Relaxed structures: SnSi4C3Ge2

The amount of B in SnSi4C3Ge2 was varied, by putting it in place of one C atom (site 1 of 3) in cells of 30 and 20 atoms. In each cell the atoms and the lattice relaxed.

SnSi4C3Ge2 (Cm), relaxed in PBE (VASP):
{"group": "Cm", "cell": {"a": 12.985, "b": 3.194, "c": 9.274, "beta": 125.96}, "sites": [["C", "2a", 0.0714, 0.5, 0.4634], ["C", "2a", 0.2204, 0, 0.814], ["C", "2a", 0.3196, 0.5, 0.1691], ["Ge", "2a", 0.0186, 0, 0.037], ["Ge", "2a", 0.3074, 0, 0.4868], ["Si", "2a", 0.1537, 0, 0.5663], ["Si", "2a", 0.1925, 0.5, 0.2187], ["Si", "2a", 0.2953, 0.5, 0.9461], ["Si", "2a", 0.4044, 0, 0.2993], ["Sn", "2a", 0.0168, 0, 0.7492]]}

B substituting for C (site 1 of 3) in SnSi4C3Ge2 (Cm), 11.1% B, relaxed in PBE (VASP):
30
Lattice="-6.5113 4.7791 0.3008 6.5113 4.7791 -0.3008 -1.3942 4.7791 -7.5473" pbc="T T T"
Ge -1.356 4.879 -7.259
Ge -1.365 7.965 -7.327
Ge -1.356 11.052 -7.259
C 1.906 6.359 -6.387
C 1.906 9.571 -6.387
C -4.628 7.965 -6.114
Si 0.027 6.396 -5.937
Si 0.027 9.535 -5.937
Si -6.546 7.965 -5.726
Si 2.374 7.965 -5.451
Si -4.164 6.377 -5.135
Si -4.164 9.553 -5.135
C 3.667 7.965 -4.237
C -2.806 6.361 -4.003
C -2.806 9.569 -4.003
Ge 0.114 4.702 -3.875
Ge 0.133 7.965 -3.937
Ge 0.114 11.228 -3.875
Si 4.207 6.369 -3.478
Si -2.26 7.965 -3.25
Si -2.304 4.782 -3.177
Sn 1.485 6.373 -1.956
Sn 1.549 3.186 -1.948
Sn -5.026 4.778 -1.655
C 3.793 6.399 -1.588
C -2.719 4.753 -1.288
B -2.654 7.965 -1.308
Si 4.101 4.832 -0.577
Si -2.424 3.186 -0.304
Si -2.411 6.319 -0.277

B substituting for C (site 1 of 3) in SnSi4C3Ge2 (Cm), 16.7% B, relaxed in PBE (VASP):
20
Lattice="-0.0029 -6.4125 -0.0002 6.4657 -1.6002 -0.3157 1.369 -1.6023 7.5975" pbc="T T T"
Ge 6.496 -4.853 -0.091
Ge 6.499 -7.946 -0.049
C 3.253 -1.574 1.149
C 3.286 -4.833 1.166
Si 1.405 -4.811 1.599
Si 1.357 -1.596 1.57
Si 3.726 -6.422 2.128
Si 3.735 -3.192 2.071
C 5.067 -6.43 3.285
C 5.039 -3.183 3.273
Ge 1.464 -3.232 3.586
Ge 1.563 -6.419 3.797
Si 5.563 -4.803 4.037
Si 5.576 -8.017 4.103
Sn 2.853 -4.743 5.627
Sn 2.846 -1.671 5.633
C 5.13 -8.012 5.993
B 5.158 -4.803 5.979
Si 5.423 -6.448 7.002
Si 5.426 -3.161 7.002
